Li3MgPd4Zn4 (Cm)

Li3MgPd4Zn4 was modelled from MgRhZn (Amm2) by replacing 75% of the Mg by Li in an ordered pattern, then replacing Rh by Ru, then replacing Ru by Pd.

The geometry is from r2SCAN (our DFT code, 500 eV cutoff) under symmetry constraints. Values from the machine-learned potential SevenNet-l3i5 follow a separate relaxation.

Computing times, on virtual CPUs of a shared AMD EPYC server
Method | k-points | One run
r2SCAN (our DFT code) | 7×7×4 | 2.1 min on 1 CPU
r2SCAN (GPAW) | 7×7×4 | not given
OFR2 (VASP) | 7×7×4 | not given
r2SCAN+D3(BJ)-ATM+SOC (our DFT code) | 7×7×4 | 96 s on 4 CPUs
HSE06 (our DFT code) | 7×7×4 | 1.9 min on 6 CPUs
SevenNet-l3i5 | n/a | under 1 s on 1 CPU
One run is the wall time to compute the 12-atom cell from scratch, at fixed geometry with those k-points, plus any analysis of its bands, orbitals and charges, which differs between methods.

The cell's proportions changed by 33% as it relaxed. The density of states is a broadened average over interpolated bands, and can be 20% or more from the value at the Fermi level itself.

The crystal is monoclinic (Cm). Its primitive cell in extended XYZ format, in Å:
12
Lattice="4.3349 2.8365 -0.0224 -4.3349 2.8365 -0.0224 0 -1.3788 6.8587" pbc="T T T"
Li -0.025 4.965 0.543
Li 0.025 2.128 0.566
Li -2.167 2.149 3.465
Mg 2.167 2.145 3.488
Zn 0.055 -0.678 5.111
Zn -0.055 2.158 5.088
Zn -2.167 3.502 1.166
Zn 2.167 3.603 1.162
Pd 0.001 3.56 2.803
Pd -0.001 0.723 2.826
Pd 2.167 0.749 5.819
Pd -2.167 0.744 5.806

Property | r2SCAN | SevenNet-l3i5
Formation energy (eV/atom) | −0.487 | −0.511
Volume per atom (Å³) | 14.03 | 14.62
Bulk modulus (GPa) | n/a | 93
Density of states within 0.4 eV of E_F (states/eV per atom) | 0.25 | n/a

It has no band gap in r2SCAN. It has none in HSE06 either.

At 0 K, SevenNet-l3i5 finds no imaginary vibration in a supercell of 48 atoms.